Relaxed structures: C6H8N2O2

Hydrostatic pressure was applied to C6H8N2O2. The atoms and the lattice relaxed at each pressure.

C6H8N2O2 (P21/c), relaxed in HSE06+D3 (VASP):
{"group": "P2_1/c", "cell": {"a": 4.126, "b": 8.887, "c": 8.702, "beta": 102.89}, "sites": [["C", "4e", 0.312, 0.59, 0.893], ["C", "4e", 0.3684, 0.1854, 0.9828], ["C", "4e", 0.4374, 0.1516, 0.494], ["H", "4e", 0.1181, 0.1611, 0.9979], ["H", "4e", 0.153, 0.6601, 0.8058], ["H", "4e", 0.384, 0.1434, 0.8668], ["H", "4e", 0.4537, 0.6265, 0.4262], ["N", "4e", 0.2454, 0.0589, 0.386], ["O", "4e", 0.004, 0.1123, 0.2803]]}

C6H8N2O2 (P21/c), relaxed in r2SCAN+D3(BJ)-ATM (our DFT code):
{"group": "P2_1/c", "cell": {"a": 3.95, "b": 8.896, "c": 8.922, "beta": 102.08}, "sites": [["C", "4e", 0.3141, 0.5909, 0.8934], ["C", "4e", 0.3583, 0.1855, 0.9807], ["C", "4e", 0.4335, 0.1519, 0.4936], ["H", "4e", 0.0898, 0.163, 0.9864], ["H", "4e", 0.1563, 0.6607, 0.8066], ["H", "4e", 0.3936, 0.1435, 0.87], ["H", "4e", 0.4722, 0.6256, 0.427], ["N", "4e", 0.2433, 0.0586, 0.3856], ["O", "4e", 0.0015, 0.1119, 0.2796]]}

C6H8N2O2 (P21/c), at 0.5 GPa, relaxed in HSE06+D3 (VASP):
{"group": "P2_1/c", "cell": {"a": 3.951, "b": 8.809, "c": 8.814, "beta": 102.31}, "sites": [["C", "4e", 0.3174, 0.5926, 0.8929], ["C", "4e", 0.3529, 0.1839, 0.9771], ["C", "4e", 0.4299, 0.1523, 0.4913], ["H", "4e", 0.0843, 0.1612, 0.9819], ["H", "4e", 0.1619, 0.6651, 0.806], ["H", "4e", 0.3899, 0.1414, 0.8655], ["H", "4e", 0.4794, 0.623, 0.429], ["N", "4e", 0.2436, 0.0571, 0.3833], ["O", "4e", 0.0004, 0.109, 0.275]]}

C6H8N2O2 (P21/c), at 0.5 GPa, relaxed in rVV10 (our DFT code):
{"group": "P2_1/c", "cell": {"a": 3.935, "b": 8.874, "c": 8.652, "beta": 100.87}, "sites": [["C", "4e", 0.3117, 0.5924, 0.8918], ["C", "4e", 0.3663, 0.1819, 0.978], ["C", "4e", 0.437, 0.1539, 0.4924], ["H", "4e", 0.1002, 0.1561, 0.991], ["H", "4e", 0.1515, 0.6633, 0.8043], ["H", "4e", 0.3947, 0.1414, 0.8609], ["H", "4e", 0.4551, 0.6213, 0.4309], ["N", "4e", 0.2436, 0.0589, 0.3831], ["O", "4e", 0.0021, 0.6128, 0.2257]]}

C6H8N2O2 (P21/c), at 0.5 GPa, relaxed in r2SCAN+D3(BJ) (our DFT code):
{"group": "P2_1/c", "cell": {"a": 3.849, "b": 8.818, "c": 8.82, "beta": 101.32}, "sites": [["C", "4e", 0.3161, 0.5932, 0.8929], ["C", "4e", 0.3515, 0.1834, 0.9761], ["C", "4e", 0.43, 0.1529, 0.4914], ["H", "4e", 0.0744, 0.1609, 0.9788], ["H", "4e", 0.1591, 0.665, 0.8061], ["H", "4e", 0.3966, 0.1418, 0.865], ["H", "4e", 0.4827, 0.6221, 0.4301], ["N", "4e", 0.2421, 0.0574, 0.383], ["O", "4e", 0.0015, 0.6096, 0.2254]]}

C6H8N2O2 (P21/c), at 0.5 GPa, relaxed in r2SCAN+D3(BJ)-ATM (our DFT code):
{"group": "P2_1/c", "cell": {"a": 3.876, "b": 8.836, "c": 8.829, "beta": 101.46}, "sites": [["C", "4e", 0.3158, 0.5928, 0.8931], ["C", "4e", 0.3518, 0.184, 0.9771], ["C", "4e", 0.4302, 0.1526, 0.4919], ["H", "4e", 0.077, 0.1617, 0.9809], ["H", "4e", 0.1589, 0.6643, 0.8063], ["H", "4e", 0.3936, 0.1423, 0.8657], ["H", "4e", 0.4813, 0.6229, 0.4296], ["N", "4e", 0.2418, 0.0574, 0.3837], ["O", "4e", 0.0019, 0.6096, 0.2242]]}

C6H8N2O2 (P21/c), at 1 GPa, relaxed in HSE06+D3 (VASP):
{"group": "P2_1/c", "cell": {"a": 3.899, "b": 8.761, "c": 8.728, "beta": 101.78}, "sites": [["C", "4e", 0.3178, 0.5935, 0.8922], ["C", "4e", 0.3494, 0.1826, 0.9763], ["C", "4e", 0.4278, 0.1529, 0.4912], ["H", "4e", 0.0769, 0.1597, 0.9807], ["H", "4e", 0.1623, 0.6668, 0.8051], ["H", "4e", 0.3897, 0.1403, 0.8636], ["H", "4e", 0.4833, 0.621, 0.4292], ["N", "4e", 0.2419, 0.0569, 0.3825], ["O", "4e", 0.0033, 0.6086, 0.2264]]}

C6H8N2O2 (P21/c), at 1 GPa, relaxed in rVV10 (our DFT code):
{"group": "P2_1/c", "cell": {"a": 3.845, "b": 8.82, "c": 8.682, "beta": 100.59}, "sites": [["C", "4e", 0.3159, 0.5942, 0.8914], ["C", "4e", 0.3539, 0.181, 0.9755], ["C", "4e", 0.4309, 0.1543, 0.4912], ["H", "4e", 0.078, 0.1566, 0.9838], ["H", "4e", 0.1583, 0.6667, 0.8037], ["H", "4e", 0.3926, 0.1398, 0.8603], ["H", "4e", 0.4732, 0.6191, 0.4315], ["N", "4e", 0.2418, 0.0576, 0.3815], ["O", "4e", 0.006, 0.6102, 0.2288]]}

C6H8N2O2 (P21/c), at 1 GPa, relaxed in r2SCAN+D3(BJ) (our DFT code):
{"group": "P2_1/c", "cell": {"a": 3.805, "b": 8.764, "c": 8.74, "beta": 100.9}, "sites": [["C", "4e", 0.3183, 0.5944, 0.8922], ["C", "4e", 0.3429, 0.1823, 0.9754], ["C", "4e", 0.4255, 0.1535, 0.4912], ["H", "4e", 0.0622, 0.1605, 0.9779], ["H", "4e", 0.1625, 0.6674, 0.805], ["H", "4e", 0.3898, 0.1402, 0.8634], ["H", "4e", 0.4925, 0.62, 0.4302], ["N", "4e", 0.2397, 0.0566, 0.3822], ["O", "4e", 0.0067, 0.6081, 0.2269]]}

C6H8N2O2 (P21/c), at 1 GPa, relaxed in r2SCAN+D3(BJ)-ATM (our DFT code):
{"group": "P2_1/c", "cell": {"a": 3.825, "b": 8.784, "c": 8.749, "beta": 101.0}, "sites": [["C", "4e", 0.3173, 0.5939, 0.8924], ["C", "4e", 0.3457, 0.1828, 0.9759], ["C", "4e", 0.427, 0.1532, 0.4915], ["H", "4e", 0.067, 0.1608, 0.9795], ["H", "4e", 0.1609, 0.6665, 0.8054], ["H", "4e", 0.3902, 0.1409, 0.8637], ["H", "4e", 0.4885, 0.6207, 0.43], ["N", "4e", 0.2401, 0.0569, 0.3827], ["O", "4e", 0.0058, 0.6086, 0.2259]]}

C6H8N2O2 (P21/c), at 1.5 GPa, relaxed in HSE06+D3 (VASP):
{"group": "P2_1/c", "cell": {"a": 3.835, "b": 8.727, "c": 8.688, "beta": 101.28}, "sites": [["C", "4e", 0.3177, 0.5941, 0.892], ["C", "4e", 0.3504, 0.1813, 0.9743], ["C", "4e", 0.4281, 0.1536, 0.4902], ["H", "4e", 0.0735, 0.1576, 0.9782], ["H", "4e", 0.1616, 0.6679, 0.8047], ["H", "4e", 0.395, 0.1396, 0.8614], ["H", "4e", 0.4816, 0.6195, 0.4309], ["N", "4e", 0.2422, 0.0569, 0.3814], ["O", "4e", 0.0032, 0.6088, 0.2286]]}

C6H8N2O2 (P21/c), at 1.5 GPa, relaxed in rVV10 (our DFT code):
{"group": "P2_1/c", "cell": {"a": 3.781, "b": 8.793, "c": 8.669, "beta": 100.23}, "sites": [["C", "4e", 0.3156, 0.5949, 0.8915], ["C", "4e", 0.3552, 0.18, 0.9727], ["C", "4e", 0.4316, 0.1548, 0.4897], ["H", "4e", 0.0733, 0.1551, 0.9779], ["H", "4e", 0.1572, 0.6681, 0.804], ["H", "4e", 0.4025, 0.1393, 0.8582], ["H", "4e", 0.4743, 0.6179, 0.4332], ["N", "4e", 0.2425, 0.0574, 0.3801], ["O", "4e", 0.0046, 0.61, 0.2317]]}

C6H8N2O2 (P21/c), at 1.5 GPa, relaxed in r2SCAN+D3(BJ) (our DFT code):
{"group": "P2_1/c", "cell": {"a": 3.752, "b": 8.731, "c": 8.698, "beta": 100.51}, "sites": [["C", "4e", 0.3182, 0.5951, 0.892], ["C", "4e", 0.3431, 0.1812, 0.9733], ["C", "4e", 0.4256, 0.154, 0.4902], ["H", "4e", 0.0583, 0.1589, 0.9748], ["H", "4e", 0.162, 0.6688, 0.8048], ["H", "4e", 0.3948, 0.1395, 0.8612], ["H", "4e", 0.493, 0.6186, 0.4316], ["N", "4e", 0.2399, 0.0565, 0.381], ["O", "4e", 0.0066, 0.6079, 0.2292]]}

C6H8N2O2 (P21/c), at 1.5 GPa, relaxed in r2SCAN+D3(BJ)-ATM (our DFT code):
{"group": "P2_1/c", "cell": {"a": 3.77, "b": 8.745, "c": 8.714, "beta": 100.62}, "sites": [["C", "4e", 0.3182, 0.5947, 0.892], ["C", "4e", 0.3433, 0.1817, 0.9743], ["C", "4e", 0.4257, 0.1538, 0.4907], ["H", "4e", 0.0599, 0.1596, 0.9762], ["H", "4e", 0.162, 0.6681, 0.8049], ["H", "4e", 0.3933, 0.1398, 0.8622], ["H", "4e", 0.4926, 0.6192, 0.4309], ["N", "4e", 0.2399, 0.0566, 0.3816], ["O", "4e", 0.0066, 0.6081, 0.2281]]}

C6H8N2O2 (P21/c), at 2 GPa, relaxed in HSE06+D3 (VASP):
{"group": "P2_1/c", "cell": {"a": 3.782, "b": 8.688, "c": 8.671, "beta": 100.97}, "sites": [["C", "4e", 0.319, 0.5949, 0.8917], ["C", "4e", 0.3458, 0.1804, 0.9731], ["C", "4e", 0.4259, 0.154, 0.4896], ["H", "4e", 0.0641, 0.1571, 0.9754], ["H", "4e", 0.1636, 0.6695, 0.8043], ["H", "4e", 0.3949, 0.1386, 0.8605], ["H", "4e", 0.4882, 0.618, 0.4314], ["N", "4e", 0.2414, 0.0566, 0.3806], ["O", "4e", 0.005, 0.6082, 0.2302]]}

C6H8N2O2 (P21/c), at 2 GPa, relaxed in r2SCAN+D3(BJ)-ATM (our DFT code):
{"group": "P2_1/c", "cell": {"a": 3.732, "b": 8.712, "c": 8.659, "beta": 100.3}, "sites": [["C", "4e", 0.3185, 0.5955, 0.8917], ["C", "4e", 0.3412, 0.1808, 0.9729], ["C", "4e", 0.4245, 0.1542, 0.49], ["H", "4e", 0.0548, 0.1585, 0.9742], ["H", "4e", 0.1623, 0.6696, 0.8045], ["H", "4e", 0.3941, 0.139, 0.8603], ["H", "4e", 0.4951, 0.6178, 0.4318], ["N", "4e", 0.2392, 0.0563, 0.3806], ["O", "4e", 0.0082, 0.6076, 0.2299]]}
